Relaxed structures: PbCdSSe

Films of PbCdSSe with (11-20) faces were cut to different thicknesses. Each has the bulk's composition, and bare surfaces. Indices refer to the conventional cell of the ordered crystal (R3m). The in-plane lattice was held at the bulk's, and all atoms relaxed.

PbCdSSe (R3m), relaxed in PBEsol (VASP):
{"group": "R3m", "cell": {"a": 3.981, "c": 20.976}, "sites": [["Cd", "3a", 0, 0, 0.822], ["Pb", "3a", 0, 0, 0.9851], ["S", "3a", 0, 0, 0.2245], ["Se", "3a", 0, 0, 0.4107]]}

The (11-20) surface of PbCdSSe (R3m), 4.0 Å film, relaxed in PBEsol (VASP):
8
Lattice="7.3615 -0.0044 0 -2.1493 6.5524 0 0 0 15.0101" pbc="T T F"
Se 1.414 0.34 6.408
Pb 6.183 2.499 6.505
S 3.861 4.267 6.682
Cd 1.496 5.61 7.377
Cd 2.571 2.334 7.633
S 4.936 0.991 8.328
Pb 5.109 5.775 8.505
Se 0.339 3.616 8.603

The (11-20) surface of PbCdSSe (R3m), 6.0 Å film, relaxed in PBEsol (VASP):
12
Lattice="7.3615 -0.0044 0 -2.1493 6.5524 0 0 0 17.0201" pbc="T T F"
Pb -0.685 3.775 5.884
S 4.059 4.031 6.124
Se 1.247 0.066 6.281
Cd 3.022 1.927 6.738
S 4.525 0.818 8.51
Se 0.446 3.121 8.51
Pb 4.464 5.618 8.51
Cd 0.496 5.725 8.51
Cd 3.022 1.927 10.282
Se 1.247 0.066 10.739
S 4.059 4.031 10.896
Pb -0.685 3.775 11.137

The (11-20) surface of PbCdSSe (R3m), 8.0 Å film, relaxed in PBEsol (VASP):
16
Lattice="7.3615 -0.0044 0 -2.1493 6.5524 0 0 0 19.0302" pbc="T T F"
Se -0.558 6.082 5.602
Pb 6.115 3.419 5.697
S 3.772 4.323 6.611
Cd 1.455 5.381 7.019
Se 0.31 2.981 8.146
Pb 5.159 6.436 8.068
Cd 3.011 2.693 8.379
S 4.496 0.671 8.461
S 3.421 3.948 10.569
Cd 1.936 5.969 10.652
Se -0.764 6.257 10.884
Pb 6.234 3.16 10.962
Cd 2.53 2.105 12.012
S 4.847 1.047 12.419
Pb 7.19 0.142 13.333
Se 0.516 2.805 13.429
